Relaxed structures: Ti2Si3C5

The amount of In in Ti2Si3C5 was varied, by putting it in place of one Ti atom (site 2 of 2) in cells of 30 and 20 atoms. In each cell the atoms and the lattice relaxed.

Ti2Si3C5 (R3m), relaxed in revTPSS (VASP):
{"group": "R3m", "cell": {"a": 3.168, "c": 39.445}, "sites": [["C", "3a", 0, 0, 0.1357], ["C", "3a", 0, 0, 0.3957], ["C", "3a", 0, 0, 0.6039], ["C", "3a", 0, 0, 0.8651], ["C", "3a", 0, 0, 0.9996], ["Si", "3a", 0, 0, 0.0483], ["Si", "3a", 0, 0, 0.1839], ["Si", "3a", 0, 0, 0.6511], ["Ti", "3a", 0, 0, 0.4486], ["Ti", "3a", 0, 0, 0.9181]]}

In substituting for Ti (site 2 of 2) in Ti2Si3C5 (R3m), 16.7% In, relaxed in PBEsol (VASP):
30
Lattice="-4.7435 2.7384 0.0001 0 5.4768 0.0001 0 1.8255 -13.2965" pbc="T T T"
C 0 1.832 -13.241
C -1.586 4.564 -13.242
C -3.157 7.303 -13.241
Si 0 3.655 -12.651
Si -3.165 3.653 -12.647
Si -1.579 6.391 -12.647
C -3.163 3.651 -10.779
C 0 3.654 -10.786
C -1.58 6.389 -10.779
Ti 0 1.831 -10.034
Ti -1.579 4.562 -10.032
Ti -3.165 7.301 -10.031
C 0 1.838 -7.969
C -1.569 4.554 -7.968
C -3.175 7.292 -7.968
Si -1.595 2.727 -7.386
Si -3.149 5.466 -7.386
Si 0 5.491 -7.386
C -1.716 2.657 -5.515
C -3.027 5.396 -5.515
C 0 5.632 -5.515
Ti -3.161 3.648 -4.597
In 0 3.65 -4.563
Ti -1.582 6.386 -4.597
C -3.163 3.653 -2.455
C -1.581 6.392 -2.455
C 0 3.653 -2.356
Si -1.593 2.733 -1.875
Si -3.15 5.472 -1.875
Si 0 5.492 -1.874

In substituting for Ti (site 2 of 2) in Ti2Si3C5 (R3m), 16.7% In, relaxed in revTPSS (VASP):
30
Lattice="-4.7491 2.7415 0 0 5.4831 0.0001 0 1.8278 -13.3606" pbc="T T T"
C 0 1.838 -13.304
C -1.588 4.572 -13.304
C -3.161 7.313 -13.304
Si -3.168 3.659 -12.713
Si 0 3.663 -12.718
Si -1.581 6.401 -12.713
C 0 3.66 -10.855
C -3.167 3.657 -10.848
C -1.582 6.398 -10.848
Ti 0 1.834 -10.086
Ti -1.581 4.569 -10.084
Ti -3.168 7.31 -10.084
C 0 1.837 -8.004
C -1.571 4.557 -8.002
C -3.178 7.299 -8.002
Si -1.595 2.729 -7.424
Si -3.154 5.47 -7.424
Si 0 5.493 -7.424
C -1.719 2.653 -5.555
C -3.03 5.395 -5.555
C 0 5.639 -5.554
Ti -3.164 3.647 -4.612
In 0 3.65 -4.565
Ti -1.586 6.389 -4.612
C -3.166 3.661 -2.454
C -1.583 6.402 -2.454
C 0 3.66 -2.343
Si -1.597 2.739 -1.874
Si -3.152 5.48 -1.874
Si 0 5.504 -1.873

In substituting for Ti (site 2 of 2) in Ti2Si3C5 (R3m), 16.7% In, relaxed in PBE (CP2K):
30
Lattice="-4.7696 2.7536 0.0001 0 5.5072 0.0002 0 1.8355 -13.3885" pbc="T T T"
C 0 1.843 -13.333
C -1.595 4.589 -13.333
C -3.174 7.343 -13.333
Si -3.182 3.673 -12.735
Si 0 3.676 -12.738
Si -1.588 6.427 -12.735
C -3.181 3.671 -10.861
C 0 3.674 -10.867
C -1.589 6.425 -10.861
Ti 0 1.841 -10.104
Ti -1.588 4.588 -10.103
Ti -3.182 7.341 -10.103
C 0 1.847 -8.021
C -1.577 4.579 -8.02
C -3.192 7.332 -8.02
Si -1.604 2.742 -7.436
Si -3.166 5.496 -7.436
Si 0 5.521 -7.436
C -1.729 2.668 -5.561
C -3.04 5.421 -5.561
C 0 5.668 -5.56
Ti -3.178 3.667 -4.634
In 0 3.669 -4.583
Ti -1.591 6.421 -4.634
C -3.18 3.675 -2.468
C -1.589 6.428 -2.468
C 0 3.675 -2.359
Si -1.603 2.749 -1.883
Si -3.167 5.503 -1.883
Si 0 5.525 -1.881

In substituting for Ti (site 2 of 2) in Ti2Si3C5 (R3m), 25% In, relaxed in PBEsol (VASP):
20
Lattice="1.5866 -2.7481 0 -1.5866 -2.7481 0 0 -1.8321 -26.6189" pbc="T T T"
C 0 -1.832 -26.448
Si 0 -5.496 -25.847
C 0 -5.496 -23.983
Ti 0 -1.832 -23.253
C 0 -1.832 -21.179
Si 0 -3.664 -20.606
C 0 -3.664 -18.7
Ti 0 -5.496 -17.917
C 0 -5.496 -15.849
Si 0 -3.664 -15.293
C 0 -3.664 -13.373
Si 0 -1.832 -12.775
C 0 -1.832 -10.911
Ti 0 -3.664 -10.181
C 0 -3.664 -8.103
Si 0 -5.496 -7.528
C 0 -5.496 -5.663
In 0 -1.832 -4.502
C 0 -1.832 -2.303
Si 0 -5.496 -1.742

In substituting for Ti (site 2 of 2) in Ti2Si3C5 (R3m), 25% In, relaxed in revTPSS (VASP):
20
Lattice="1.5883 -2.7511 0 -1.5883 -2.7511 0 0 -1.834 -26.7459" pbc="T T T"
C 0 -1.834 -26.572
Si 0 -5.502 -25.972
C 0 -5.502 -24.112
Ti 0 -1.834 -23.363
C 0 -1.834 -21.274
Si 0 -3.668 -20.703
C 0 -3.668 -18.8
Ti 0 -5.502 -17.999
C 0 -5.502 -15.914
Si 0 -3.668 -15.359
C 0 -3.668 -13.44
Si 0 -1.834 -12.844
C 0 -1.834 -10.983
Ti 0 -3.668 -10.236
C 0 -3.668 -8.141
Si 0 -5.502 -7.569
C 0 -5.502 -5.704
In 0 -1.834 -4.509
C 0 -1.834 -2.288
Si 0 -5.502 -1.738

In substituting for Ti (site 2 of 2) in Ti2Si3C5 (R3m), 25% In, relaxed in PBE (CP2K):
20
Lattice="1.5952 -2.7629 0 -1.5952 -2.7629 0 0 -1.842 -26.818" pbc="T T T"
C 0 -1.842 -26.639
Si 0 -5.526 -26.033
C 0 -5.526 -24.164
Ti 0 -1.842 -23.421
C 0 -1.842 -21.33
Si 0 -3.684 -20.754
C 0 -3.684 -18.843
Ti 0 -5.526 -18.053
C 0 -5.526 -15.966
Si 0 -3.684 -15.406
C 0 -3.684 -13.479
Si 0 -1.842 -12.876
C 0 -1.842 -11.007
Ti 0 -3.684 -10.265
C 0 -3.684 -8.17
Si 0 -5.526 -7.591
C 0 -5.526 -5.723
In 0 -1.842 -4.533
C 0 -1.842 -2.301
Si 0 -5.526 -1.741
